Relaxed structures: PtCu5

One point defect at a time was put into PtCu5: Cu vacancy (site 3 of 5); Cu vacancy (site 4 of 5); Cu-on-Pt antisite. The perfect cell has 36 atoms. Its lattice was held, and the atoms relaxed.

A neutral Cu vacancy (site 3 of 5) in PtCu5 (Cm), 36-atom cell, relaxed in r2SCAN:
35
Lattice="2.9956 4.037 5.7632 2.9956 -4.037 5.7632 9.4778 0 0.0246" pbc="T T T"
Cu 2.569 0 0.523
Cu 10.489 -1.362 1.989
Cu 5.765 0 1.998
Cu 10.489 1.362 1.989
Cu 3.617 -1.326 2.44
Cu 8.315 0 2.387
Cu 3.617 1.326 2.44
Cu 6.716 -1.34 3.819
Cu 1.964 0 3.779
Cu 6.716 1.34 3.819
Cu 9.366 -1.358 4.247
Cu 9.366 1.358 4.247
Cu 4.663 -2.72 4.263
Cu 4.663 2.72 4.263
Pt 3.027 -1.327 5.703
Pt 3.027 1.327 5.703
Pt 7.723 -2.687 5.795
Pt 7.735 0 5.764
Pt 7.723 2.687 5.795
Cu 10.304 -2.679 6.233
Cu 5.553 -1.33 6.225
Cu 10.306 0 6.225
Cu 5.553 1.33 6.225
Cu 10.304 2.679 6.233
Cu 13.484 0 7.745
Cu 8.756 -1.349 7.763
Cu 8.756 1.349 7.763
Cu 11.327 -1.34 8.127
Cu 6.592 0 8.14
Cu 11.327 1.34 8.127
Cu 4.987 -1.346 9.551
Cu 9.747 0 9.573
Cu 4.987 1.346 9.551
Cu 12.37 0 10.018
Pt 5.987 0 11.519

A neutral Cu vacancy (site 3 of 5) in PtCu5 (Cm), 36-atom cell, relaxed in PBEsol:
35
Lattice="2.9855 4.0132 5.7424 2.9855 -4.0132 5.7424 9.4423 0 0.0265" pbc="T T T"
Cu 2.558 0 0.515
Cu 10.451 -1.355 1.983
Cu 5.742 0 1.995
Cu 10.451 1.355 1.983
Cu 3.603 -1.318 2.431
Cu 8.284 0 2.378
Cu 3.603 1.318 2.431
Cu 6.691 -1.329 3.814
Cu 11.4 0 3.795
Cu 6.691 1.329 3.814
Cu 4.645 -2.704 4.246
Cu 9.33 -1.35 4.233
Cu 9.33 1.35 4.233
Cu 4.645 2.704 4.246
Pt 3.018 -1.319 5.684
Pt 3.018 1.319 5.684
Pt 7.697 -2.671 5.779
Pt 7.712 0 5.75
Pt 7.697 2.671 5.779
Cu 10.266 -2.664 6.208
Cu 5.533 -1.32 6.194
Cu 10.27 0 6.199
Cu 5.533 1.32 6.194
Cu 10.266 2.664 6.208
Cu 8.727 -1.341 7.737
Cu 13.435 0 7.718
Cu 8.727 1.341 7.737
Cu 11.285 -1.334 8.097
Cu 6.567 0 8.107
Cu 11.285 1.334 8.097
Cu 4.971 -1.337 9.52
Cu 9.716 0 9.546
Cu 4.971 1.337 9.52
Cu 12.323 0 9.983
Pt 5.969 0 11.48

A neutral Cu vacancy (site 4 of 5) in PtCu5 (Cm), 36-atom cell, relaxed in r2SCAN:
35
Lattice="2.9956 4.037 5.7632 2.9956 -4.037 5.7632 9.4778 0 0.0246" pbc="T T T"
Cu 2.567 0 0.491
Cu 10.497 -1.336 2.002
Cu 5.752 0 2.005
Cu 10.497 1.336 2.002
Cu 3.558 -1.321 2.431
Cu 8.35 0 2.399
Cu 3.558 1.321 2.431
Cu 6.754 -1.351 3.809
Cu 6.754 1.351 3.809
Cu 4.651 -2.688 4.247
Cu 4.651 2.688 4.247
Cu 9.432 -1.33 4.263
Cu 4.683 0 4.273
Cu 9.432 1.33 4.263
Pt 2.957 -1.323 5.664
Pt 2.957 1.323 5.664
Pt 7.73 -2.689 5.787
Pt 7.746 0 5.765
Pt 7.73 2.689 5.787
Cu 10.3 -2.694 6.246
Cu 10.3 2.694 6.246
Cu 5.547 -1.359 6.257
Cu 10.301 0 6.282
Cu 5.547 1.359 6.257
Cu 13.456 0 7.714
Cu 8.75 -1.353 7.761
Cu 8.75 1.353 7.761
Cu 11.35 -1.367 8.14
Cu 6.591 0 8.135
Cu 11.35 1.367 8.14
Cu 4.971 -1.312 9.528
Cu 4.971 1.312 9.528
Cu 9.743 0 9.566
Cu 12.363 0 10.018
Pt 5.994 0 11.513

A neutral Cu vacancy (site 4 of 5) in PtCu5 (Cm), 36-atom cell, relaxed in PBEsol:
35
Lattice="2.9855 4.0132 5.7424 2.9855 -4.0132 5.7424 9.4423 0 0.0265" pbc="T T T"
Cu 2.557 0 0.483
Cu 10.459 -1.327 1.998
Cu 5.731 0 2
Cu 10.459 1.327 1.998
Cu 3.542 -1.31 2.423
Cu 8.318 0 2.39
Cu 3.542 1.31 2.423
Cu 6.732 -1.344 3.801
Cu 6.732 1.344 3.801
Cu 4.633 -2.673 4.232
Cu 4.633 2.673 4.232
Cu 9.4 -1.32 4.251
Cu 4.666 0 4.257
Cu 9.4 1.32 4.251
Pt 2.947 -1.315 5.644
Pt 2.947 1.315 5.644
Pt 7.718 0 5.748
Pt 7.705 -2.673 5.77
Pt 7.705 2.673 5.77
Cu 10.262 -2.679 6.221
Cu 5.526 -1.352 6.229
Cu 5.526 1.352 6.229
Cu 10.262 2.679 6.221
Cu 10.262 0 6.258
Cu 8.719 -1.345 7.735
Cu 13.408 0 7.686
Cu 8.719 1.345 7.735
Cu 11.309 -1.36 8.11
Cu 6.566 0 8.102
Cu 11.309 1.36 8.11
Cu 4.956 -1.302 9.497
Cu 9.712 0 9.537
Cu 4.956 1.302 9.497
Cu 12.317 0 9.982
Pt 5.975 0 11.475

A neutral Cu-on-Pt antisite in PtCu5 (Cm), 36-atom cell, relaxed in r2SCAN:
36
Lattice="2.9956 4.037 5.7632 2.9956 -4.037 5.7632 9.4778 0 0.0246" pbc="T T T"
Cu 2.577 0 0.476
Cu 10.498 -1.351 1.999
Cu 5.751 0 1.973
Cu 10.498 1.351 1.999
Cu 3.593 -1.363 2.37
Cu 8.334 0 2.379
Cu 3.593 1.363 2.37
Cu 6.744 -1.306 3.819
Cu 1.994 0 3.788
Cu 6.744 1.306 3.819
Cu 4.662 -2.687 4.25
Cu 4.642 0 4.236
Cu 4.662 2.687 4.25
Cu 9.363 -1.316 4.269
Cu 9.363 1.316 4.269
Pt 7.733 -2.642 5.767
Pt 2.996 -1.343 5.755
Cu 7.74 0 5.781
Pt 2.996 1.343 5.755
Pt 7.733 2.642 5.767
Cu 10.294 -2.678 6.244
Cu 5.579 -1.314 6.22
Cu 5.579 1.314 6.22
Cu 10.294 2.678 6.244
Cu 10.272 0 6.252
Cu 8.747 -1.32 7.741
Cu 8.747 1.32 7.741
Cu 13.492 0 7.766
Cu 6.604 0 8.13
Cu 11.323 -1.346 8.163
Cu 11.323 1.346 8.163
Cu 4.985 -1.346 9.558
Cu 9.734 0 9.58
Cu 4.985 1.346 9.558
Cu 12.374 0 10.039
Pt 5.992 0 11.516

A neutral Cu-on-Pt antisite in PtCu5 (Cm), 36-atom cell, relaxed in PBEsol:
36
Lattice="2.9855 4.0132 5.7424 2.9855 -4.0132 5.7424 9.4423 0 0.0265" pbc="T T T"
Cu 2.565 0 0.469
Cu 10.46 -1.343 1.995
Cu 5.733 0 1.97
Cu 10.46 1.343 1.995
Cu 3.578 -1.353 2.36
Cu 8.302 0 2.368
Cu 3.578 1.353 2.36
Cu 6.723 -1.3 3.813
Cu 1.988 0 3.781
Cu 6.723 1.3 3.813
Cu 4.642 -2.671 4.232
Cu 4.622 0 4.22
Cu 4.642 2.671 4.232
Cu 9.326 -1.31 4.253
Cu 9.326 1.31 4.253
Pt 2.987 -1.335 5.738
Pt 2.987 1.335 5.738
Pt 7.707 -2.631 5.752
Cu 7.714 0 5.766
Pt 7.707 2.631 5.752
Cu 10.256 -2.663 6.217
Cu 5.558 -1.309 6.193
Cu 10.234 0 6.225
Cu 5.558 1.309 6.193
Cu 10.256 2.663 6.217
Cu 8.717 -1.314 7.716
Cu 13.446 0 7.741
Cu 8.717 1.314 7.716
Cu 11.28 -1.338 8.13
Cu 6.58 0 8.097
Cu 11.28 1.338 8.13
Cu 4.971 -1.338 9.528
Cu 4.971 1.338 9.528
Cu 9.701 0 9.55
Cu 12.328 0 10
Pt 5.974 0 11.478
